Relaxed structures: BaFI

In BaFI, every I atom was replaced by Cl or Br. Each began in the structure of BaFI, and the atoms and the lattice relaxed within its symmetry.

BaFI (P-6m2), relaxed in r2SCAN (VASP):
{"group": "P-6m2", "cell": {"a": 4.487, "c": 5.208}, "sites": [["Ba", "1a", 0, 0, 0], ["F", "1e", "2/3", "1/3", 0], ["I", "1d", "1/3", "2/3", 0.5]]}

BaFI (P-6m2), relaxed in PBEsol (GPAW):
{"group": "P-6m2", "cell": {"a": 4.451, "c": 5.123}, "sites": [["Ba", "1a", 0, 0, 0], ["F", "1e", "2/3", "1/3", 0], ["I", "1d", "1/3", "2/3", 0.5]]}

BaFI (P-6m2), relaxed in LDA (Quantum ESPRESSO):
{"group": "P-6m2", "cell": {"a": 4.392, "c": 5.02}, "sites": [["Ba", "1a", 0, 0, 0], ["F", "1e", "2/3", "1/3", 0], ["I", "1d", "1/3", "2/3", 0.5]]}

BaFI (P-6m2), relaxed in r2SCAN-L (VASP):
{"group": "P-6m2", "cell": {"a": 4.475, "c": 5.177}, "sites": [["Ba", "1a", 0, 0, 0], ["F", "1e", "2/3", "1/3", 0], ["I", "1d", "1/3", "2/3", 0.5]]}

BaFCl (P-6m2), relaxed in r2SCAN (VASP):
{"group": "P-6m2", "cell": {"a": 4.374, "c": 4.471}, "sites": [["Ba", "1a", 0, 0, 0], ["Cl", "1d", "1/3", "2/3", 0.5], ["F", "1e", "2/3", "1/3", 0]]}

BaFCl (P-6m2), relaxed in PBEsol (GPAW):
{"group": "P-6m2", "cell": {"a": 4.351, "c": 4.423}, "sites": [["Ba", "1a", 0, 0, 0], ["Cl", "1d", "1/3", "2/3", 0.5], ["F", "1e", "2/3", "1/3", 0]]}

BaFCl (P-6m2), relaxed in LDA (Quantum ESPRESSO):
{"group": "P-6m2", "cell": {"a": 4.3, "c": 4.302}, "sites": [["Ba", "1a", 0, 0, 0], ["Cl", "1d", "1/3", "2/3", 0.5], ["F", "1e", "2/3", "1/3", 0]]}

BaFCl (P-6m2), relaxed in r2SCAN-L (VASP):
{"group": "P-6m2", "cell": {"a": 4.361, "c": 4.437}, "sites": [["Ba", "1a", 0, 0, 0], ["Cl", "1d", "1/3", "2/3", 0.5], ["F", "1e", "2/3", "1/3", 0]]}

BaFBr (P-6m2), relaxed in r2SCAN (VASP):
{"group": "P-6m2", "cell": {"a": 4.419, "c": 4.757}, "sites": [["Ba", "1a", 0, 0, 0], ["Br", "1d", "1/3", "2/3", 0.5], ["F", "1e", "2/3", "1/3", 0]]}

BaFBr (P-6m2), relaxed in PBEsol (GPAW):
{"group": "P-6m2", "cell": {"a": 4.393, "c": 4.697}, "sites": [["Ba", "1a", 0, 0, 0], ["Br", "1d", "1/3", "2/3", 0.5], ["F", "1e", "2/3", "1/3", 0]]}

BaFBr (P-6m2), relaxed in LDA (Quantum ESPRESSO):
{"group": "P-6m2", "cell": {"a": 4.339, "c": 4.58}, "sites": [["Ba", "1a", 0, 0, 0], ["Br", "1d", "1/3", "2/3", 0.5], ["F", "1e", "2/3", "1/3", 0]]}

BaFBr (P-6m2), relaxed in r2SCAN-L (VASP):
{"group": "P-6m2", "cell": {"a": 4.407, "c": 4.731}, "sites": [["Ba", "1a", 0, 0, 0], ["Br", "1d", "1/3", "2/3", 0.5], ["F", "1e", "2/3", "1/3", 0]]}

BaFBr (P-6m2), held on the lattice of BaFI, relaxed in r2SCAN (VASP):
{"group": "P-6m2", "cell": {"a": 4.486, "c": 5.209}, "sites": [["Ba", "1a", 0, 0, 0], ["Br", "1d", "1/3", "2/3", 0.5], ["F", "1e", "2/3", "1/3", 0]]}

BaFBr (P-6m2), held on the lattice of BaFI, relaxed in PBEsol (GPAW):
{"group": "P-6m2", "cell": {"a": 4.451, "c": 5.123}, "sites": [["Ba", "1a", 0, 0, 0], ["Br", "1d", "1/3", "2/3", 0.5], ["F", "1e", "2/3", "1/3", 0]]}

BaFBr (P-6m2), held on the lattice of BaFI, relaxed in LDA (Quantum ESPRESSO):
{"group": "P-6m2", "cell": {"a": 4.392, "c": 5.02}, "sites": [["Ba", "1a", 0, 0, 0], ["Br", "1d", "1/3", "2/3", 0.5], ["F", "1e", "2/3", "1/3", 0]]}

BaFBr (P-6m2), held on the lattice of BaFI, relaxed in r2SCAN-L (VASP):
{"group": "P-6m2", "cell": {"a": 4.475, "c": 5.177}, "sites": [["Ba", "1a", 0, 0, 0], ["Br", "1d", "1/3", "2/3", 0.5], ["F", "1e", "2/3", "1/3", 0]]}
